Computed properties of HfVTa4Si4 (P4/m)

This crystal was derived from TiTa2Si2 (P4/mbm) by replacing Ti by V, then replacing 50% of the V by Hf in an ordered pattern.

Method
Structure relaxed by r2SCAN in the program VASP. Relaxed separately: PBEsol (VASP), the machine-learned potential MACE-MPA-0 and mBEEF (VASP).

Computing times, on virtual CPUs of a shared Intel Xeon server
Method | k-points | One run
r2SCAN (VASP) | 5×5×9 | not given
r2SCAN (GPAW) | 5×5×9 | 7.1 min on 8 CPUs
PBEsol (VASP) | 5×5×9 | not given
LAK (VASP) | 5×5×9 | not given
mBEEF (VASP) | 5×5×9 | not given
MACE-MPA-0 | n/a | under 1 s on 1 CPU
PBEsol+DMFT (w2dynamics) | 10×6×6 | not given
One run is the wall time to compute the 10-atom cell from scratch, at fixed geometry with those k-points, plus any analysis of its bands, orbitals and charges, which differs between methods. DMFT's k-points and times are for primitive cells, which can have fewer atoms, and one run covers its bands and all the iterations of its loop.

mBEEF is a meta-GGA that was fitted to molecules, solids and adsorption together. The density of states is a broadened average over interpolated bands, and can be 20% or more from the value at the Fermi level itself.

Structure
The crystal is tetragonal (P4/m). Its primitive cell in extended XYZ format, in Å:
10
Lattice="6.6582 0 0 0 6.6582 0 0 0 3.5059" pbc="T T T"
Si 2.517 5.769 0
Si 4.141 0.889 0
Si 0.889 2.517 0
Si 5.769 4.141 0
Hf 0 0 0
V 3.329 3.329 0
Ta 1.167 4.45 1.753
Ta 5.491 2.208 1.753
Ta 2.208 1.167 1.753
Ta 4.45 5.491 1.753

Properties
Property | Method and value
Formation energy (eV/atom) | r2SCAN gives −0.612, PBEsol gives −0.629, MACE-MPA-0 gives −0.574, mBEEF gives −0.508
Volume per atom (Å³) | r2SCAN gives 15.54, PBEsol gives 15.36, MACE-MPA-0 gives 15.42, mBEEF gives 15.19
Bulk modulus (GPa) | MACE-MPA-0 gives 200
Density of states within 0.4 eV of E_F (states/eV per atom) | r2SCAN gives 0.49, PBEsol gives 0.53, mBEEF gives 0.49

It has no band gap in r2SCAN, and the states at the Fermi level are mainly V d and Ta d. Dynamical mean-field theory (PBEsol+DMFT in w2dynamics; U = 4.9 eV and J = 0.64 eV on V d) describes the paramagnet at 600 K. Such results depend on U and J. The paramagnet is a Fermi liquid. It has a mass enhancement of 1.2 and no large unscreened d moment.

Stability
At 0 K, MACE-MPA-0 finds no imaginary vibration in a supercell of 20 atoms. Its r2SCAN energy of mixing from VTa2Si2 and HfTa2Si2 in the P4/mbm structure is +25 meV/atom.